Hexagonal Au2InBi2 from first principles

The starting structure is a calculated one, made by putting other elements into a structure from the Materials Project or the Crystallography Open Database and relaxing it with the learned potential PET-OMat.

r2SCAN: meta-GGA DFT (VASP), gave the structure
PBEsol: plane-wave DFT (GPAW), relaxed for itself
PET-OMat-S: machine-learned potential, relaxed for itself
MS-B86bl: meta-GGA DFT (VASP), relaxed for itself

Computing times, on virtual CPUs of a shared Intel Xeon server
Method | k-points | One run
r2SCAN (VASP) | 8×8×3 | not given
r2SCAN (GPAW) | 8×8×3 | 7.5 min on 8 CPUs
PBEsol (GPAW) | 8×8×3 | 3.1 min on 2 CPUs
LAK (VASP) | 8×8×3 | not given
MS-B86bl (VASP) | 8×8×3 | not given
PET-OMat-S | n/a | under 1 s on 1 CPU
One run is the wall time to compute the 10-atom cell from scratch, at fixed geometry with those k-points, plus any analysis of its bands, orbitals and charges, which differs between methods.

A machine-learned potential finds that this structure, once disturbed, distorts and gains at least 7 meV per atom. MS-B86bl is a meta-GGA “made simple”, meant for molecules on metals. The density of states is a broadened average over interpolated bands, and can be 20% or more from the value at the Fermi level itself.

Property | Method and value
Formation energy (eV/atom) | r2SCAN gives −0.037, PBEsol gives −0.074, PET-OMat-S gives −0.063, MS-B86bl gives −0.095
Volume per atom (Å³) | r2SCAN gives 26.31, PBEsol gives 25.66, PET-OMat-S gives 27.13, MS-B86bl gives 25.91
Density of states at E_F (states/eV per atom) | r2SCAN gives 0.35, PBEsol gives 0.35, MS-B86bl gives 0.34

It has no band gap in r2SCAN, and the states at the Fermi level are mainly Bi p and Au d.

At 0 K, PET-OMat-S finds almost no stiffness against one strain.

The crystal is hexagonal (P63/mmc). Its primitive cell in POSCAR format:
Au2InBi2
1.0
4.7459 0 0
-2.3729 4.11 0
0 0 13.4877
In Au Bi
2 4 4
Direct
0 0 0.25
0 0 0.75
0.3333 0.6667 0.1485
0.6667 0.3333 0.8515
0.6667 0.3333 0.6485
0.3333 0.6667 0.3515
0.3333 0.6667 0.5768
0.6667 0.3333 0.4232
0.6667 0.3333 0.0768
0.3333 0.6667 0.9232